Crystal record: RuCo4Cu (C2/m)

The starting structure is that of RuAl2 (I4/mmm), with Al replaced by Co and half of the Ru replaced by Cu in one ordered arrangement.

How was it computed?
Structure relaxed by PBE in the program VASP. Relaxed separately: the machine-learned potential MACE-MPA-0.

Computing times, on virtual CPUs of a shared server
Method | k-points | One run
PBE (VASP) | 14×14×6 | 5.6 min on 16 CPUs
MACE-MPA-0 | n/a | under 1 s on 1 CPU
One run is the wall time to compute the 6-atom cell from scratch, at fixed geometry with those k-points, plus any analysis of its bands, orbitals and charges, which differs between methods.

The density of states is a broadened average over interpolated bands, and can be 20% or more from the value at the Fermi level itself. The spins were started parallel, and another order may lie lower.

Where are the atoms?
data_RuCo4Cu
_symmetry_space_group_name_H-M 'C2/m'
_symmetry_Int_Tables_number 12
_cell_length_a 8.477
_cell_length_b 2.552
_cell_length_c 7.088
_cell_angle_alpha 90
_cell_angle_beta 115.01
_cell_angle_gamma 90
loop_
_atom_site_label
_atom_site_fract_x
_atom_site_fract_y
_atom_site_fract_z
Co1 0.3287 0 0.6627
Co2 0.3289 0 0.1649
Cu1 0 0 0.5
Ru1 0 0 0

What is known of its stability?
At 0 K, MACE-MPA-0 finds no imaginary vibration in a supercell of 24 atoms. In PBE it is unstable against its elements.

What does the calculation predict?
Property | PBE | MACE-MPA-0
Formation energy (eV/atom) | 0.151 | 0.160
Spin moment per atom (μB) | 1.02 | n/a
Volume per atom (Å³) | 11.58 | 11.72
Bulk modulus (GPa) | n/a | 192
Density of states at E_F (states/eV per atom) | 1.28 | n/a

It has no band gap in PBE, and the states at the Fermi level are mainly Co d.